Computed properties of In2Al4AsPSb4 (Cm)

This crystal was modelled from InAl2PSb2 (P3m1; itself made from AlSb by substitution) by replacing 50% of the P by As in an ordered pattern.

Method
Structure relaxed by r2SCAN in our DFT code. Relaxed separately: the hybrid HSE06 (our DFT code) and PBEsol (our DFT code).

Computing times, on virtual CPUs of a shared AMD EPYC server
Method | k-points | One run
r2SCAN (our DFT code) | 7×7×7 | 6.5 min on 4 CPUs
PBEsol (our DFT code) | 7×7×7 | 3 min on 2 CPUs
LAK (VASP) | 7×7×7 | not given
MS0 (VASP) | 7×7×7 | not given
HSE06 (our DFT code) | 4×4×4 | 3.5 min on 6 CPUs
HISS+SOC (our DFT code) | 4×4×4 | 15 min on 16 CPUs
One run is the wall time to compute the 12-atom cell from scratch, at fixed geometry with those k-points, plus any analysis of its bands, orbitals and charges, which differs between methods. Semilocal runs correct the energies, forces and stresses of HSE06 (our DFT code) and HISS+SOC (our DFT code) for a coarse k-mesh, and a single run's time leaves them out.

Spin-orbit coupling is left out of the properties listed below, though the crystal holds Sb. The formation energy's elemental references include orthorhombic P. The hardness isn't simulated, but is estimated as 0.151 times the shear modulus, by Teter's empirical rule. In tests on known covalent crystals, that was typically within 20% of the measured hardness, and at times 50% off. It leaves out the hardening of real samples by alloying, dopants and other defects. The HSE06 k-mesh is coarse, which can put its gap about 0.05 eV off.

Properties
Property | r2SCAN | HSE06 | PBEsol
Band gap (eV) | 0.17 | 0.38 | 0.00
Formation energy (eV/atom) | −0.276 | −0.275 | −0.123
Volume per atom (Å³) | 28.55 | 28.46 | 28.24
Bulk modulus (GPa) | n/a | n/a | 54
Vickers hardness estimate (GPa) | n/a | n/a | 4.0

The r2SCAN gap is so narrow that the bands may be crossed or inverted.

Stability
At 0 K, r2SCAN finds no imaginary vibration at the zone centre.

Structure
The crystal is monoclinic (Cm). Its primitive cell in POSCAR format:
In2Al4AsPSb4
1.0
-4.3101 0 0
0 7.4623 -0.0009
2.1551 -3.7298 -10.6506
Al As P In Sb
4 1 1 2 4
Direct
0.3298 0.9954 0.6596
0.8311 0.499 0.6623
0.662 0.0024 0.3239
0.1619 0.488 0.3238
0.6314 0.6309 0.2627
0.1312 0.1317 0.2624
0.0103 0.0115 0.0207
0.5076 0.5065 0.0152
0.4546 0.1192 0.9093
0.9553 0.6239 0.9106
0.7876 0.1225 0.5752
0.2873 0.6191 0.5745